Relaxed structures: GeSi3

Hydrostatic pressure was applied to GeSi3. The atoms and the lattice relaxed at each pressure.

GeSi3 (C2/m), at 1 GPa, relaxed in r2SCAN (VASP):
{"group": "C2/m", "cell": {"a": 12.831, "b": 3.872, "c": 6.697, "beta": 100.03}, "sites": [["Ge", "4i", 0.0319, 0.5, 0.8394], ["Si", "4i", 0.0328, 0, 0.3484], ["Si", "4i", 0.2185, 0, 0.4075], ["Si", "4i", 0.2211, 0.5, 0.9059]]}

GeSi3 (C2/m), at 1 GPa, relaxed in PBEsol (GPAW):
{"group": "C2/m", "cell": {"a": 12.843, "b": 3.877, "c": 6.702, "beta": 100.02}, "sites": [["Ge", "4i", 0.0319, 0.5, 0.8394], ["Si", "4i", 0.033, 0, 0.3488], ["Si", "4i", 0.2186, 0, 0.4078], ["Si", "4i", 0.2214, 0.5, 0.9058]]}

GeSi3 (C2/m), at 2 GPa, relaxed in r2SCAN (VASP):
{"group": "C2/m", "cell": {"a": 12.787, "b": 3.859, "c": 6.674, "beta": 100.03}, "sites": [["Ge", "4i", 0.0319, 0.5, 0.8395], ["Si", "4i", 0.0328, 0, 0.3483], ["Si", "4i", 0.2185, 0, 0.4075], ["Si", "4i", 0.2211, 0.5, 0.9059]]}

GeSi3 (C2/m), at 2 GPa, relaxed in PBEsol (GPAW):
{"group": "C2/m", "cell": {"a": 12.798, "b": 3.863, "c": 6.678, "beta": 100.02}, "sites": [["Ge", "4i", 0.0319, 0.5, 0.8394], ["Si", "4i", 0.033, 0, 0.3487], ["Si", "4i", 0.2186, 0, 0.4078], ["Si", "4i", 0.2214, 0.5, 0.9058]]}

GeSi3 (C2/m), at 3 GPa, relaxed in r2SCAN (VASP):
{"group": "C2/m", "cell": {"a": 12.745, "b": 3.846, "c": 6.652, "beta": 100.03}, "sites": [["Ge", "4i", 0.0319, 0.5, 0.8395], ["Si", "4i", 0.0328, 0, 0.3483], ["Si", "4i", 0.2185, 0, 0.4076], ["Si", "4i", 0.2211, 0.5, 0.9059]]}

GeSi3 (C2/m), at 3 GPa, relaxed in PBEsol (GPAW):
{"group": "C2/m", "cell": {"a": 12.754, "b": 3.85, "c": 6.655, "beta": 100.02}, "sites": [["Ge", "4i", 0.032, 0.5, 0.8394], ["Si", "4i", 0.033, 0, 0.3487], ["Si", "4i", 0.2186, 0, 0.4078], ["Si", "4i", 0.2214, 0.5, 0.9058]]}

GeSi3 (C2/m), at 4 GPa, relaxed in r2SCAN (VASP):
{"group": "C2/m", "cell": {"a": 12.705, "b": 3.834, "c": 6.632, "beta": 100.03}, "sites": [["Ge", "4i", 0.0319, 0.5, 0.8395], ["Si", "4i", 0.0328, 0, 0.3483], ["Si", "4i", 0.2186, 0, 0.4076], ["Si", "4i", 0.2211, 0.5, 0.9059]]}

GeSi3 (C2/m), at 4 GPa, relaxed in PBEsol (GPAW):
{"group": "C2/m", "cell": {"a": 12.713, "b": 3.838, "c": 6.633, "beta": 100.02}, "sites": [["Ge", "4i", 0.032, 0.5, 0.8394], ["Si", "4i", 0.033, 0, 0.3487], ["Si", "4i", 0.2186, 0, 0.4078], ["Si", "4i", 0.2214, 0.5, 0.9058]]}

GeSi3 (C2/m), at 4 GPa, relaxed in LDA (CP2K):
{"group": "C2/m", "cell": {"a": 12.574, "b": 3.796, "c": 6.563, "beta": 100.04}, "sites": [["Ge", "4i", 0.0318, 0.5, 0.84], ["Si", "4i", 0.0326, 0, 0.3477], ["Si", "4i", 0.2185, 0, 0.4075], ["Si", "4i", 0.2209, 0.5, 0.9059]]}
